Relaxed structures from a DFT study of Zn on C's site in SiC (F-43m)

They can include metastable forms and reference structures, such as a clean host or a free molecule. Learned potentials proposed many of the starting structures, and made any amorphous part.

A periodic cell (C71Si72Zn, atomic moments summing to 1.2 μB), relaxed in r2SCAN:
144
Lattice="-8.7134 -6.535 6.535 -8.7134 -6.535 -6.535 8.7134 -6.535 6.535" pbc="T T T"
Si -6.36 -6.681 -4.23
C -7.625 -7.654 -3.238
C -5.395 -5.44 -3.224
Si -10.884 -8.71 -2.181
Si -6.535 -8.737 -2.156
Si -4.328 -6.543 -2.147
C -9.803 -11.981 -1.084
C -11.968 -9.795 -1.095
C -7.627 -9.817 -1.076
C -3.275 -9.801 -1.092
C -9.801 -7.625 -1.084
C -5.447 -7.629 -1.085
C -3.254 -5.446 -1.072
Si -0.172 -0.142 -0.127
Si -8.713 -13.066 0.007
Si -10.891 -10.89 -0.002
Si -6.534 -10.899 0.004
Si -2.193 -10.884 0.003
Si -8.716 -8.719 0.004
Si -4.359 -8.713 0.004
Si 0 -8.717 0.007
Si -6.54 -6.54 0.001
Si -2.171 -6.536 0.009
Si -4.367 -4.366 0.005
Si -2.211 -2.212 -0.005
C -9.803 -14.156 1.094
C -11.98 -11.982 1.089
C -7.624 -11.98 1.091
C -3.267 -11.983 1.091
Zn 1.087 -11.923 1.096
C -9.805 -9.805 1.092
C -5.445 -9.807 1.088
C -1.164 -9.741 1.09
C -7.626 -7.63 1.09
C -3.289 -7.605 1.089
C 1.09 -7.632 1.091
C -5.46 -5.447 1.09
C -1.072 -5.449 1.086
C -3.28 -3.288 1.09
C 1.088 -3.266 1.091
C -1.147 -1.14 1.099
Si -8.712 -15.246 2.179
Si -10.891 -13.071 2.182
Si -6.533 -13.066 2.173
Si -2.196 -13.072 2.193
Si -13.054 -10.886 2.179
Si -8.714 -10.898 2.174
Si -4.358 -10.891 2.181
Si -10.891 -8.711 2.177
Si -6.533 -8.718 2.175
Si -2.217 -8.678 2.19
Si 2.177 -8.719 2.176
Si -8.708 -6.538 2.18
Si -4.366 -6.527 2.176
Si 0.004 -6.54 2.183
Si -2.163 -4.363 2.167
Si 2.172 -4.358 2.185
Si -0.003 -2.185 2.179
Si -0.209 -10.77 2.338
C -3.241 -5.448 3.241
C -11.973 -14.164 3.275
C -3.276 -14.165 3.273
C -7.624 -14.145 3.255
C -9.805 -11.98 3.268
C -5.444 -11.981 3.266
C -11.974 -9.8 3.273
C -7.623 -9.815 3.256
C -3.282 -9.797 3.277
C 1.082 -9.769 3.308
C -9.802 -7.627 3.264
C -5.45 -7.626 3.266
C -1.091 -7.62 3.274
C 3.264 -7.628 3.267
C 1.089 -5.449 3.273
C -1.085 -3.27 3.268
C 3.268 -3.273 3.272
C -1.181 -11.988 3.354
Si -6.53 -15.226 4.334
Si -8.715 -8.736 4.335
Si -4.309 -4.35 4.313
Si -10.885 -15.253 4.363
Si -8.714 -13.07 4.355
Si -4.36 -13.067 4.361
Si -0.008 -13.065 4.365
Si -10.892 -10.895 4.359
Si -6.534 -10.896 4.354
Si -2.225 -10.883 4.405
Si 2.173 -10.892 4.36
Si -4.364 -8.71 4.361
Si -0.003 -8.692 4.383
Si 4.349 -8.718 4.355
Si -6.527 -6.532 4.352
Si -2.174 -6.532 4.356
Si 2.179 -6.537 4.361
Si -0.002 -4.362 4.36
Si 4.355 -4.361 4.357
C -7.617 -16.305 5.41
C -9.799 -14.161 5.449
C -5.444 -14.153 5.444
C -7.624 -11.981 5.443
C 1.089 -11.982 5.445
C -9.803 -9.807 5.444
C -5.45 -9.804 5.447
C 3.266 -9.806 5.448
C -7.625 -7.654 5.419
C -3.258 -7.632 5.442
C 5.439 -7.631 5.441
C -5.355 -5.455 5.365
C 3.27 -5.449 5.448
C -3.295 -11.982 5.476
C -1.093 -9.798 5.458
C 1.091 -7.612 5.463
Si -6.329 -17.31 6.379
Si -4.321 -15.214 6.528
Si -6.539 -13.073 6.534
Si -2.171 -13.06 6.541
Si -8.71 -10.894 6.532
Si -4.371 -10.895 6.549
Si 0.003 -10.887 6.537
Si -6.534 -8.722 6.537
Si -2.175 -8.713 6.542
Si 2.18 -8.713 6.539
Si -4.336 -6.539 6.523
Si 4.357 -6.538 6.535
C -5.375 -16.281 7.627
C -3.249 -14.139 7.627
C -5.463 -11.981 7.63
C -1.075 -11.98 7.626
C -3.252 -9.821 7.626
C 1.09 -9.8 7.627
C -5.384 -7.68 7.615
C 3.271 -7.623 7.623
Si -4.367 -13.069 8.709
Si -2.168 -10.899 8.713
Si 2.177 -10.888 8.716
Si -4.322 -8.747 8.722
Si 4.356 -8.715 8.709
C -3.28 -11.981 9.787
C 1.09 -11.982 9.808
C -1.086 -9.803 9.804
C 3.273 -9.798 9.795
Si -2.208 -13.077 10.863
Si 0.005 -10.891 10.891
C -1.14 -11.974 11.939

A periodic cell (C71Si72Zn, charge +2, atomic moments summing to 1.2 μB), relaxed in r2SCAN:
144
Lattice="-8.7134 -6.535 6.535 -8.7134 -6.535 -6.535 8.7134 -6.535 6.535" pbc="T T T"
C -9.804 -7.627 -5.427
Si -6.34 -6.779 -4.16
C -7.63 -7.686 -3.207
C -5.415 -5.447 -3.236
Si -8.714 -10.897 -2.171
Si -10.882 -8.709 -2.181
Si -8.714 -6.538 -2.153
Si -6.525 -8.762 -2.128
Si -4.321 -6.553 -2.142
C -9.806 -11.979 -1.086
C -11.973 -9.799 -1.096
C -7.626 -9.825 -1.066
C -3.267 -9.803 -1.09
C -9.802 -7.628 -1.083
C -5.442 -7.631 -1.08
C -3.255 -5.44 -1.078
Si -8.716 -13.061 0.008
Si -10.887 -10.89 0
Si -6.532 -10.903 0.011
Si -2.202 -10.882 0.008
Si -8.712 -8.72 0.008
Si -4.355 -8.716 0.007
Si -6.533 -6.538 0.006
Si -2.171 -6.532 0.004
Si -4.359 -4.356 -0.001
Si -2.199 -2.203 -0.014
C -9.806 -14.156 1.089
C -11.979 -11.983 1.089
C -7.624 -11.979 1.092
C -3.268 -11.98 1.091
C -9.804 -9.804 1.093
C -5.44 -9.807 1.09
C -1.148 -9.746 1.083
C -7.62 -7.629 1.09
C -3.283 -7.604 1.086
C 1.089 -7.623 1.088
C -5.45 -5.438 1.087
C -1.078 -5.446 1.085
C -3.266 -3.269 1.09
C 1.093 -3.272 1.092
Zn 1.178 -11.897 1.184
Si -10.887 -13.072 2.182
Si -6.533 -13.06 2.168
Si -2.201 -13.061 2.189
Si -13.054 -10.901 2.174
Si -8.713 -10.896 2.175
Si -4.36 -10.888 2.184
Si -10.892 -8.72 2.176
Si -6.529 -8.717 2.173
Si -2.223 -8.667 2.192
Si 2.17 -8.7 2.173
Si -8.707 -6.54 2.172
Si -4.363 -6.523 2.173
Si 0.002 -6.531 2.182
Si -2.163 -4.358 2.168
Si 2.179 -4.366 2.188
Si 0.012 -2.204 2.189
Si -0.244 -10.702 2.372
C -7.628 -14.138 3.245
C -3.247 -5.447 3.245
C -11.971 -14.166 3.274
C -3.266 -14.16 3.268
C -9.804 -11.979 3.267
C -5.442 -11.981 3.266
C -1.149 -11.989 3.329
C -11.984 -9.805 3.267
C -7.615 -9.81 3.261
C -3.275 -9.796 3.276
C 1.09 -9.777 3.296
C -9.799 -7.627 3.268
C -5.444 -7.625 3.262
C -1.092 -7.617 3.272
C 3.264 -7.629 3.267
C 1.088 -5.448 3.274
C -1.087 -3.27 3.268
C 3.273 -3.279 3.277
Si -6.526 -15.2 4.307
Si -8.717 -8.744 4.327
Si -6.524 -6.529 4.327
Si -4.309 -4.343 4.308
Si -10.882 -15.253 4.361
Si -8.713 -13.065 4.351
Si -4.356 -13.065 4.356
Si -10.89 -10.895 4.353
Si -6.53 -10.897 4.355
Si -2.224 -10.879 4.407
Si 2.173 -10.898 4.375
Si -4.364 -8.709 4.362
Si -0.014 -8.68 4.393
Si 4.35 -8.719 4.353
Si -2.177 -6.529 4.36
Si 2.178 -6.533 4.361
Si 4.359 -4.365 4.364
C -9.813 -18.497 5.432
C -7.633 -16.282 5.383
C -9.801 -14.156 5.444
C -5.444 -14.154 5.44
C -7.62 -11.982 5.442
C 1.089 -11.983 5.45
C -9.797 -9.802 5.444
C -5.446 -9.806 5.447
C 3.265 -9.802 5.445
C -7.601 -7.634 5.433
C -3.266 -7.626 5.445
C 5.448 -7.626 5.444
C -5.387 -5.455 5.382
C 3.271 -5.45 5.449
C -3.286 -11.986 5.469
C -1.093 -9.799 5.455
C 1.09 -7.612 5.459
Si -6.349 -17.243 6.281
Si -8.878 -6.7 6.356
Si -8.714 -15.226 6.533
Si -4.327 -15.22 6.517
Si -6.535 -13.067 6.532
Si -2.174 -13.069 6.54
Si -8.705 -10.898 6.532
Si -4.365 -10.897 6.548
Si 0 -10.89 6.54
Si -6.525 -8.74 6.544
Si -2.178 -8.711 6.542
Si 2.178 -8.709 6.538
Si -4.334 -6.538 6.535
Si 4.354 -6.536 6.535
C -5.429 -16.323 7.625
C -3.261 -14.155 7.63
C -5.452 -11.984 7.631
C -1.08 -11.988 7.625
C -3.249 -9.825 7.624
C 1.087 -9.797 7.623
C -5.387 -7.686 7.619
C 3.271 -7.621 7.621
Si -4.363 -13.073 8.713
Si -2.166 -10.903 8.71
Si 2.179 -10.883 8.704
Si -4.309 -8.762 8.729
Si -0.002 -8.707 8.707
Si 4.36 -8.706 8.706
C -3.27 -11.981 9.798
C 1.092 -11.979 9.797
C -1.089 -9.803 9.797
C 3.274 -9.795 9.792
Si -2.203 -13.084 10.863
Si 0.007 -10.883 10.861

A periodic cell (C71Si72Zn, charge +4), relaxed in r2SCAN:
144
Lattice="-8.7134 -6.535 6.535 -8.7134 -6.535 -6.535 8.7134 -6.535 6.535" pbc="T T T"
C -9.791 -7.613 -5.421
Si -6.35 -6.846 -4.169
C -5.449 -5.439 -3.269
C -7.647 -7.666 -3.231
Si -10.884 -8.708 -2.184
Si -6.523 -8.765 -2.128
Si -4.318 -6.575 -2.137
Si -8.716 -6.537 -2.145
C -9.802 -11.98 -1.088
C -5.447 -11.982 -1.084
C -11.975 -9.803 -1.092
C -7.631 -9.817 -1.073
C -3.27 -9.802 -1.09
C -9.803 -7.625 -1.085
C -5.449 -7.628 -1.084
C -3.269 -5.438 -1.091
Si -8.716 -13.063 0.007
Si -4.365 -13.069 0.002
Si -10.873 -10.887 -0.003
Si -6.535 -10.899 0.011
Si -2.214 -10.892 -0.001
Si -8.712 -8.715 0.008
Si -4.359 -8.722 0.01
Si -0.002 -8.682 -0.001
Si -6.532 -6.542 0.02
Si -2.177 -6.533 0.002
Si -4.352 -4.355 0.011
Si -2.192 -2.195 -0.013
C -5.447 -14.155 1.089
C -11.966 -11.986 1.086
C -7.626 -11.98 1.091
C -3.272 -11.98 1.092
C -9.801 -9.801 1.093
C -5.447 -9.804 1.092
C -1.131 -9.768 1.068
C -7.623 -7.628 1.093
C -3.281 -7.611 1.083
C 1.083 -7.608 1.085
C -5.446 -5.44 1.091
C -1.091 -5.443 1.084
C -3.262 -3.263 1.093
C 1.091 -3.273 1.093
Zn 1.838 -11.232 1.84
Si -10.873 -13.075 2.184
Si -6.536 -13.06 2.173
Si -2.214 -13.072 2.18
Si -12.973 -10.89 2.18
Si -8.711 -10.892 2.179
Si -4.368 -10.889 2.182
Si -10.879 -8.711 2.177
Si -6.533 -8.716 2.177
Si -2.229 -8.666 2.197
Si 2.179 -8.616 2.181
Si -8.71 -6.538 2.173
Si -4.365 -6.529 2.177
Si -0.008 -6.516 2.182
Si -2.171 -4.356 2.172
Si 2.178 -4.366 2.185
Si -0.002 -2.214 2.18
Si -0.31 -10.707 2.365
C -11.976 -14.163 3.269
C -3.271 -14.161 3.269
C -7.632 -14.145 3.254
C -9.801 -11.978 3.27
C -5.447 -11.98 3.267
C -1.132 -12.003 3.304
C -11.971 -9.793 3.278
C -7.618 -9.802 3.27
C -3.275 -9.798 3.274
C 1.096 -9.806 3.266
C -9.796 -7.621 3.272
C -5.446 -7.625 3.265
C -1.093 -7.62 3.267
C 3.275 -7.614 3.278
C -3.255 -5.451 3.254
C 1.087 -5.445 3.272
C -1.091 -3.271 3.269
C 3.27 -3.275 3.274
Si -6.524 -15.2 4.306
Si -4.359 -13.062 4.35
Si -8.72 -8.733 4.339
Si -6.534 -6.537 4.321
Si -4.31 -4.338 4.307
Si -10.884 -15.255 4.363
Si -8.712 -13.064 4.356
Si -10.879 -10.894 4.36
Si -6.534 -10.895 4.355
Si -2.229 -10.875 4.405
Si -4.366 -8.709 4.363
Si -0.038 -8.673 4.398
Si 4.361 -8.709 4.363
Si -2.179 -6.527 4.364
Si 2.175 -6.522 4.365
Si -0.001 -4.36 4.361
Si 4.357 -4.366 4.366
Si 2.179 -10.89 4.456
C -7.647 -16.303 5.405
C -9.803 -14.157 5.446
C -5.449 -14.156 5.443
C -7.623 -11.979 5.444
C -5.446 -9.806 5.447
C -3.267 -7.624 5.447
C 1.093 -7.624 5.447
C -5.411 -5.468 5.405
C -9.791 -18.492 5.459
C -3.281 -11.989 5.46
C 1.084 -11.987 5.463
C -9.796 -9.8 5.45
C -1.093 -9.804 5.451
C 3.275 -9.792 5.457
C -7.599 -7.612 5.457
C 5.449 -7.62 5.45
Si -6.351 -17.242 6.226
Si -8.844 -6.667 6.404
Si -4.318 -15.209 6.497
Si -6.533 -13.053 6.529
Si -2.177 -13.069 6.538
Si -8.709 -10.899 6.533
Si -4.365 -10.894 6.542
Si -6.535 -8.749 6.534
Si -2.178 -8.707 6.545
Si 2.175 -8.706 6.549
Si -4.327 -6.536 6.535
Si -0.008 -10.89 6.554
C -5.449 -16.34 7.632
C -3.269 -14.162 7.634
C -5.446 -11.982 7.631
C -1.09 -11.987 7.628
C -3.255 -9.817 7.62
C 1.086 -9.8 7.625
C -5.411 -7.666 7.604
C -1.088 -7.624 7.625
Si -4.352 -13.06 8.716
Si -2.171 -10.899 8.714
Si 2.178 -10.886 8.705
Si -4.31 -8.765 8.733
Si -0.002 -8.71 8.71
Si 4.356 -8.705 8.705
C -3.262 -11.978 9.808
C 1.091 -11.979 9.798
C -1.092 -9.802 9.8
C 3.27 -9.797 9.796
Si -2.192 -13.084 10.876
Si -0.002 -10.891 10.857

A periodic cell (C71Si72Zn, charge -1, atomic moments summing to 0.6 μB), relaxed in r2SCAN:
144
Lattice="-8.7134 -6.535 6.535 -8.7134 -6.535 -6.535 8.7134 -6.535 6.535" pbc="T T T"
Si -8.708 -8.704 -4.359
Si -6.369 -6.638 -4.197
C -7.619 -7.675 -3.21
C -5.355 -5.441 -3.179
Si -10.882 -8.711 -2.182
Si -6.531 -8.742 -2.15
Si -8.714 -6.537 -2.174
Si -4.314 -6.545 -2.132
C -9.802 -11.981 -1.087
C -11.97 -9.798 -1.098
C -7.622 -9.825 -1.068
C -3.272 -9.802 -1.092
C -9.802 -7.627 -1.083
C -5.44 -7.635 -1.075
C -3.24 -5.449 -1.057
Si -8.713 -13.066 0.006
Si -10.895 -10.893 -0.004
Si -6.53 -10.904 0.006
Si -2.184 -10.89 -0.004
Si -8.715 -8.722 0.002
Si -4.353 -8.717 0.007
Si 0.002 -8.724 0.004
Si -6.536 -6.541 -0.001
Si -2.162 -6.537 0.016
Si -4.359 -4.366 0.008
Si -2.198 -2.203 -0.005
C -9.805 -14.155 1.092
C -5.438 -14.156 1.09
C -11.983 -11.983 1.088
C -7.623 -11.983 1.09
C -3.262 -11.984 1.091
Zn 1.102 -11.982 1.103
C -9.807 -9.809 1.088
C -5.441 -9.812 1.09
C -1.149 -9.755 1.093
C -7.624 -7.632 1.088
C -3.28 -7.61 1.094
C 1.091 -7.634 1.09
C -5.458 -5.448 1.091
C -1.063 -5.45 1.091
C -3.274 -3.285 1.089
C 1.09 -3.264 1.09
C -1.136 -1.129 1.085
Si -10.896 -13.073 2.182
Si -6.531 -13.065 2.172
Si -2.18 -13.074 2.186
Si -13.065 -10.894 2.183
Si -8.716 -10.901 2.171
Si -4.352 -10.894 2.181
Si -10.895 -8.716 2.172
Si -6.532 -8.721 2.173
Si -2.203 -8.689 2.188
Si 2.177 -8.729 2.174
Si -8.709 -6.541 2.178
Si -4.361 -6.529 2.175
Si 0.008 -6.543 2.186
Si -2.158 -4.36 2.167
Si 2.174 -4.355 2.184
Si -0.168 -10.799 2.33
C -7.624 -14.141 3.249
C -7.625 -9.82 3.248
C -3.239 -5.447 3.24
C -11.969 -14.168 3.278
C -3.27 -14.163 3.272
C -9.807 -11.982 3.266
C -5.443 -11.981 3.267
C -11.976 -9.801 3.27
C -3.278 -9.8 3.278
C 1.087 -9.766 3.317
C -9.805 -7.632 3.254
C -5.447 -7.629 3.261
C -1.087 -7.622 3.277
C 3.265 -7.632 3.265
C 1.094 -5.45 3.274
C -1.081 -3.266 3.266
C 3.272 -3.278 3.275
C -1.175 -11.991 3.354
Si -6.532 -15.226 4.329
Si -8.714 -8.736 4.332
Si -4.315 -4.354 4.315
Si -10.883 -15.255 4.361
Si -8.717 -13.071 4.353
Si -4.357 -13.068 4.359
Si -10.893 -10.897 4.361
Si -6.535 -10.893 4.353
Si -2.217 -10.887 4.401
Si 2.185 -10.894 4.361
Si -4.363 -8.71 4.36
Si 0.002 -8.696 4.383
Si 4.351 -8.722 4.355
Si -6.529 -6.538 4.353
Si -2.175 -6.534 4.356
Si 2.183 -6.54 4.361
Si 0.002 -4.36 4.359
Si 4.359 -4.365 4.354
C -7.621 -16.293 5.391
C -9.797 -14.163 5.45
C -5.445 -14.154 5.44
C -7.625 -11.982 5.44
C 1.091 -11.982 5.446
C -9.802 -9.809 5.439
C -5.453 -9.801 5.447
C -7.628 -7.664 5.399
C -3.261 -7.63 5.442
C 5.44 -7.633 5.437
C -5.36 -5.457 5.361
C 3.275 -5.453 5.448
C -3.295 -11.98 5.475
C -1.093 -9.798 5.459
C 3.269 -9.804 5.455
C 1.093 -7.611 5.466
Si -6.38 -17.336 6.371
Si -4.334 -15.228 6.528
Si -6.542 -13.075 6.53
Si -2.174 -13.065 6.539
Si -8.708 -10.889 6.531
Si -4.374 -10.892 6.548
Si 0.004 -10.888 6.535
Si -6.537 -8.706 6.541
Si -2.178 -8.713 6.541
Si 2.183 -8.711 6.542
Si -4.351 -6.542 6.53
Si 4.365 -6.54 6.533
C -5.394 -16.299 7.619
C -3.257 -14.145 7.621
C -5.468 -11.983 7.623
C -1.075 -11.983 7.623
C -3.253 -9.822 7.625
C 1.091 -9.8 7.627
C -5.385 -7.679 7.629
Si -4.373 -13.072 8.7
Si -2.172 -10.9 8.707
Si 2.179 -10.889 8.717
Si -4.328 -8.742 8.721
Si -0.001 -8.709 8.71
Si 4.363 -8.714 8.708
C -3.29 -11.986 9.772
C 1.091 -11.984 9.804
C -1.088 -9.802 9.795
C 3.276 -9.797 9.792
Si -2.217 -13.079 10.848
Si -0.002 -10.891 10.886
C -1.173 -11.972 11.897
Si -0.156 -13.154 12.916

A periodic cell (C71Si72Zn, charge +1, atomic moments summing to 1.8 μB), relaxed in r2SCAN:
144
Lattice="-8.7134 -6.535 6.535 -8.7134 -6.535 -6.535 8.7134 -6.535 6.535" pbc="T T T"
Si -6.36 -6.71 -4.182
C -7.631 -7.669 -3.223
C -5.401 -5.44 -3.223
Si -10.886 -8.709 -2.184
Si -6.532 -8.749 -2.143
Si -4.323 -6.542 -2.144
C -9.808 -11.98 -1.088
C -11.977 -9.794 -1.096
C -7.63 -9.819 -1.074
C -3.27 -9.799 -1.093
C -9.804 -7.623 -1.088
C -5.445 -7.627 -1.086
C -3.256 -5.441 -1.074
Si -8.715 -13.062 0.005
Si -10.893 -10.888 -0.005
Si -6.535 -10.899 0.004
Si -2.194 -10.889 -0.004
Si -8.719 -8.718 0.002
Si -4.358 -8.714 0.002
Si -0.004 -8.695 -0.004
Si -6.54 -6.536 -0.001
Si -2.174 -6.53 0.006
Si -4.366 -4.361 0.004
Si -2.212 -2.212 -0.012
C -9.808 -14.154 1.088
C -5.442 -14.155 1.087
C -11.987 -11.978 1.085
C -7.626 -11.979 1.087
C -3.266 -11.98 1.087
Zn 1.088 -11.979 1.086
C -9.811 -9.803 1.088
C -5.445 -9.805 1.086
C -1.137 -9.754 1.082
C -7.627 -7.626 1.084
C -3.283 -7.608 1.087
C 1.087 -7.622 1.086
C -5.459 -5.445 1.087
C -1.081 -5.445 1.088
C -3.279 -3.282 1.09
C 1.085 -3.264 1.086
C -1.136 -1.134 1.092
Si -10.895 -13.068 2.175
Si -6.535 -13.061 2.168
Si -2.193 -13.069 2.178
Si -13.057 -10.889 2.177
Si -8.718 -10.898 2.167
Si -4.36 -10.889 2.176
Si -10.897 -8.711 2.17
Si -6.536 -8.716 2.169
Si -2.213 -8.677 2.187
Si 2.177 -8.697 2.176
Si -8.711 -6.535 2.171
Si -4.368 -6.527 2.174
Si 0.001 -6.531 2.181
Si -2.171 -4.36 2.171
Si 2.172 -4.356 2.179
Si -0.003 -2.192 2.178
Si -0.177 -10.713 2.352
C -7.629 -14.138 3.249
C -7.625 -9.816 3.246
C -11.977 -14.162 3.269
C -3.269 -14.159 3.267
C -9.811 -11.978 3.261
C -5.446 -11.978 3.262
C -1.136 -11.984 3.311
C -11.983 -9.798 3.266
C -3.277 -9.797 3.269
C 1.094 -9.756 3.31
C -9.806 -7.626 3.255
C -5.451 -7.624 3.263
C -1.093 -7.616 3.271
C 3.265 -7.62 3.265
C -3.258 -5.447 3.251
C 1.089 -5.445 3.269
C -1.089 -3.271 3.268
C 3.268 -3.272 3.27
Si -6.531 -15.21 4.318
Si -8.719 -13.062 4.348
Si -4.359 -13.063 4.35
Si -6.537 -10.893 4.348
Si -8.722 -8.745 4.318
Si -6.537 -6.534 4.34
Si -4.325 -4.345 4.321
Si -10.887 -15.249 4.357
Si -0.002 -13.069 4.37
Si -10.895 -10.893 4.353
Si -2.213 -10.879 4.389
Si 2.178 -10.888 4.37
Si -4.365 -8.709 4.357
Si -0.006 -8.677 4.39
Si 4.348 -8.714 4.352
Si -2.181 -6.529 4.357
Si 2.179 -6.529 4.359
Si -0.003 -4.362 4.36
Si 4.356 -4.36 4.356
C -7.63 -16.288 5.398
C -9.805 -14.152 5.443
C -5.447 -14.148 5.438
C -7.628 -11.977 5.438
C 1.087 -11.977 5.442
C -9.806 -9.806 5.438
C -5.451 -9.803 5.441
C 3.266 -9.8 5.447
C -7.621 -7.668 5.398
C -3.269 -7.625 5.442
C 5.44 -7.627 5.437
C -5.402 -5.449 5.399
C 3.272 -5.446 5.446
C -3.282 -11.981 5.457
C -1.092 -9.796 5.45
C 1.092 -7.607 5.461
Si -6.36 -17.247 6.356
Si -8.891 -6.709 6.356
Si -4.327 -15.21 6.521
Si -6.542 -13.062 6.528
Si -2.173 -13.061 6.535
Si -8.715 -10.892 6.53
Si -4.367 -10.892 6.536
Si 0.002 -10.885 6.536
Si -6.537 -8.727 6.532
Si -2.179 -8.709 6.537
Si 2.18 -8.708 6.538
Si -4.344 -6.535 6.531
Si 4.356 -6.536 6.531
C -5.401 -16.289 7.627
C -3.259 -14.139 7.622
C -5.46 -11.976 7.62
C -1.081 -11.979 7.621
C -3.256 -9.817 7.617
C 1.088 -9.797 7.623
C -5.401 -7.669 7.617
Si -4.369 -13.062 8.704
Si -2.171 -10.895 8.706
Si 2.175 -10.885 8.709
Si -4.324 -8.749 8.72
Si -0.002 -8.706 8.706
Si 4.357 -8.71 8.706
C -3.281 -11.977 9.782
C 1.088 -11.978 9.801
C -1.09 -9.798 9.796
C 3.269 -9.795 9.794
Si -2.213 -13.078 10.853
Si -0.002 -10.887 10.874
C -1.136 -11.974 11.931

A periodic cell (C71Si72Zn, charge +3, atomic moments summing to 0.6 μB), relaxed in r2SCAN:
144
Lattice="-8.7134 -6.535 6.535 -8.7134 -6.535 -6.535 8.7134 -6.535 6.535" pbc="T T T"
C -9.816 -7.636 -5.432
Si -6.333 -6.751 -4.145
C -5.436 -5.431 -3.256
C -7.642 -7.642 -3.245
Si -10.883 -8.711 -2.182
Si -6.524 -8.753 -2.135
Si -4.32 -6.555 -2.141
C -11.971 -9.801 -1.096
C -7.63 -9.815 -1.079
C -3.265 -9.806 -1.09
C -9.804 -7.631 -1.08
C -5.444 -7.627 -1.086
C -3.26 -5.443 -1.082
Si -8.713 -13.065 0.008
Si -10.882 -10.891 -0.004
Si -6.534 -10.902 0.005
Si -2.204 -10.892 0.009
Si -8.716 -8.722 0.008
Si -4.356 -8.723 0.004
Si -6.537 -6.538 0.006
Si -2.168 -6.538 0.003
Si -4.36 -4.361 0.003
Si -2.21 -2.217 -0.021
C -9.805 -14.159 1.091
C -11.978 -11.982 1.086
C -7.624 -11.982 1.09
C -3.269 -11.981 1.091
Zn 1.085 -11.843 1.086
C -9.805 -9.807 1.094
C -5.444 -9.807 1.086
C -1.114 -9.784 1.089
C -7.623 -7.63 1.087
C -3.274 -7.62 1.081
C 1.092 -7.629 1.087
C -1.077 -5.452 1.084
C -5.447 -5.448 1.087
C -3.266 -3.277 1.092
C 1.087 -3.268 1.089
Si -10.884 -13.072 2.178
Si -6.532 -13.064 2.17
Si -2.21 -13.066 2.188
Si -13.043 -10.893 2.17
Si -8.714 -10.902 2.173
Si -4.366 -10.891 2.182
Si -10.893 -8.72 2.174
Si -6.533 -8.72 2.17
Si -2.217 -8.679 2.201
Si 2.172 -8.699 2.174
Si -8.709 -6.54 2.169
Si -4.358 -6.534 2.171
Si 0.005 -6.536 2.181
Si -2.159 -4.364 2.167
Si 2.171 -4.364 2.183
Si 0 -2.207 2.179
Si -0.254 -10.707 2.445
C -3.241 -5.455 3.24
C -11.977 -14.162 3.27
C -3.268 -14.164 3.268
C -7.627 -14.148 3.253
C -9.805 -11.983 3.268
C -5.445 -11.982 3.267
C -1.165 -11.999 3.346
C -11.983 -9.806 3.268
C -7.619 -9.813 3.258
C -3.277 -9.802 3.276
C 1.093 -9.78 3.303
C -9.801 -7.627 3.262
C -5.445 -7.63 3.26
C -1.088 -7.624 3.272
C 3.264 -7.631 3.266
C 1.089 -5.45 3.272
C -1.085 -3.27 3.268
C 3.265 -3.27 3.271
Si -6.517 -15.208 4.312
Si -8.727 -8.754 4.315
Si -6.524 -6.533 4.32
Si -4.294 -4.345 4.296
Si -10.883 -15.255 4.361
Si -8.712 -13.069 4.353
Si -4.359 -13.067 4.354
Si -0.012 -13.069 4.395
Si -10.891 -10.898 4.351
Si -6.534 -10.898 4.354
Si -2.238 -10.879 4.419
Si 2.171 -10.89 4.388
Si -4.365 -8.711 4.361
Si -0.016 -8.678 4.402
Si 4.349 -8.72 4.353
Si -2.174 -6.532 4.359
Si 2.179 -6.535 4.361
Si -0.001 -4.366 4.36
Si 4.355 -4.363 4.362
C -9.812 -18.5 5.433
C -7.626 -16.313 5.411
C -9.798 -14.165 5.446
C -5.444 -14.157 5.442
C -7.622 -11.983 5.442
C 1.087 -11.982 5.45
C -9.799 -9.808 5.443
C -5.449 -9.804 5.448
C 3.269 -9.805 5.448
C -7.606 -7.643 5.423
C -3.264 -7.63 5.444
C 5.447 -7.628 5.441
C -5.37 -5.464 5.368
C -1.09 -5.449 5.448
C 3.271 -5.449 5.446
C -3.292 -11.99 5.473
C -1.095 -9.803 5.458
C 1.094 -7.616 5.46
Si -6.28 -17.243 6.269
Si -8.917 -6.753 6.319
Si -8.706 -15.232 6.539
Si -4.319 -15.214 6.514
Si -6.535 -13.067 6.532
Si -2.176 -13.068 6.542
Si -8.708 -10.903 6.531
Si -4.372 -10.896 6.546
Si 0 -10.889 6.545
Si -6.537 -8.743 6.535
Si -2.177 -8.71 6.542
Si 2.181 -8.713 6.542
Si -4.322 -6.532 6.523
Si 4.352 -6.538 6.534
C -5.42 -16.322 7.625
C -3.263 -14.153 7.632
C -5.456 -11.981 7.631
C -1.086 -11.983 7.625
C -3.265 -9.811 7.621
C 1.091 -9.802 7.625
C -5.431 -7.636 7.608
C 3.272 -7.624 7.622
Si -4.368 -13.072 8.711
Si -2.171 -10.896 8.711
Si 2.181 -10.89 8.706
Si -4.322 -8.751 8.732
Si 0.001 -8.711 8.707
Si 4.359 -8.71 8.705
C -3.274 -11.977 9.794
C 1.091 -11.983 9.798
C -1.088 -9.803 9.8
C 3.276 -9.802 9.793
Si -2.213 -13.09 10.851
Si 0.009 -10.889 10.86
